Relaxed structures: W2AlInS8

The In and Al atoms of W2AlInS8 were arranged in different patterns on the sites that they share. All patterns used one cell of 24 atoms with 4 of these sites, and the atoms and the lattice relaxed.

W2AlInS8 (Cm), relaxed in HSE06 (VASP):
{"group": "Cm", "cell": {"a": 11.382, "b": 6.873, "c": 6.258, "beta": 98.64}, "sites": [["Al", "2a", 0.2895, 0.5, 0.4207], ["In", "2a", 0.2037, 0, 0.5671], ["S", "2a", 0.1017, 0, 0.8868], ["S", "2a", 0.1278, 0.5, 0.8682], ["S", "2a", 0.3679, 0, 0.1336], ["S", "2a", 0.4057, 0.5, 0.1502], ["S", "4b", 0.134, 0.2785, 0.3303], ["S", "4b", 0.3724, 0.2506, 0.6619], ["W", "4b", 0.4955, 0.2059, 0.9945]]}

W2AlInS8 (C2/m), C2/m order with 100% unlike pairs, relaxed in PBEsol (VASP):
{"group": "C2/m", "cell": {"a": 15.436, "b": 6.874, "c": 10.858, "beta": 127.32}, "sites": [["Al", "4i", 0.0358, 0.5, 0.3181], ["In", "4i", 0.0263, 0, 0.8166], ["S", "4i", 0.1785, 0, 0.5367], ["S", "4i", 0.1902, 0.5, 0.572], ["S", "4i", 0.191, 0.5, 0.0469], ["S", "4i", 0.1969, 0, 0.0878], ["S", "8j", 0.0705, 0.2494, 0.6886], ["S", "8j", 0.0821, 0.2801, 0.2], ["W", "8j", 0.2429, 0.2049, 0.7443]]}

W2AlInS8 (C2/m), C2/m order with 100% unlike pairs, relaxed in r2SCAN (VASP):
{"group": "C2/m", "cell": {"a": 15.652, "b": 6.898, "c": 11.407, "beta": 127.71}, "sites": [["Al", "4i", 0.0382, 0.5, 0.3269], ["In", "4i", 0.0339, 0, 0.8259], ["S", "4i", 0.1761, 0, 0.5437], ["S", "4i", 0.1813, 0.5, 0.5738], ["S", "4i", 0.1865, 0, 0.0956], ["S", "4i", 0.1912, 0.5, 0.061], ["S", "8j", 0.0761, 0.2502, 0.7025], ["S", "8j", 0.0871, 0.2774, 0.2191], ["W", "8j", 0.2439, 0.2064, 0.7414]]}

W2AlInS8 (C2/m), C2/m order with 0% unlike pairs, relaxed in HSE06 (VASP):
{"group": "C2/m", "cell": {"a": 15.63, "b": 6.847, "c": 11.43, "beta": 127.83}, "sites": [["Al", "4i", 0.214, 0.5, 0.9252], ["In", "4i", 0.212, 0, 0.4231], ["S", "4i", 0.0605, 0, 0.6946], ["S", "4i", 0.0636, 0, 0.1572], ["S", "4i", 0.0682, 0.5, 0.6719], ["S", "4i", 0.0689, 0.5, 0.1972], ["S", "8j", 0.1678, 0.2615, 0.0301], ["S", "8j", 0.1712, 0.2326, 0.5541], ["W", "4g", 0, 0.2939, 0], ["W", "4h", 0, 0.206, 0.5]]}

W2AlInS8 (C2/m), C2/m order with 0% unlike pairs, relaxed in PBEsol (VASP):
{"group": "C2/m", "cell": {"a": 15.458, "b": 6.858, "c": 10.855, "beta": 127.82}, "sites": [["Al", "4i", 0.2203, 0.5, 0.938], ["In", "4i", 0.2224, 0, 0.4396], ["S", "4i", 0.0536, 0, 0.1655], ["S", "4i", 0.0594, 0.5, 0.6784], ["S", "4i", 0.0625, 0, 0.7089], ["S", "4i", 0.0678, 0.5, 0.2102], ["S", "8j", 0.1734, 0.2624, 0.0465], ["S", "8j", 0.1774, 0.2312, 0.5744], ["W", "4g", 0, 0.2944, 0], ["W", "4h", 0, 0.2046, 0.5]]}

W2AlInS8 (C2/m), C2/m order with 0% unlike pairs, relaxed in r2SCAN (VASP):
{"group": "C2/m", "cell": {"a": 15.676, "b": 6.887, "c": 11.364, "beta": 128.11}, "sites": [["Al", "4i", 0.2156, 0.5, 0.9288], ["In", "4i", 0.2148, 0, 0.4295], ["S", "4i", 0.0613, 0, 0.6977], ["S", "4i", 0.0625, 0, 0.1602], ["S", "4i", 0.0669, 0.5, 0.6748], ["S", "4i", 0.0701, 0.5, 0.2003], ["S", "8j", 0.1694, 0.2616, 0.0336], ["S", "8j", 0.1729, 0.2336, 0.5592], ["W", "4g", 0, 0.2932, 0], ["W", "4h", 0, 0.2061, 0.5]]}
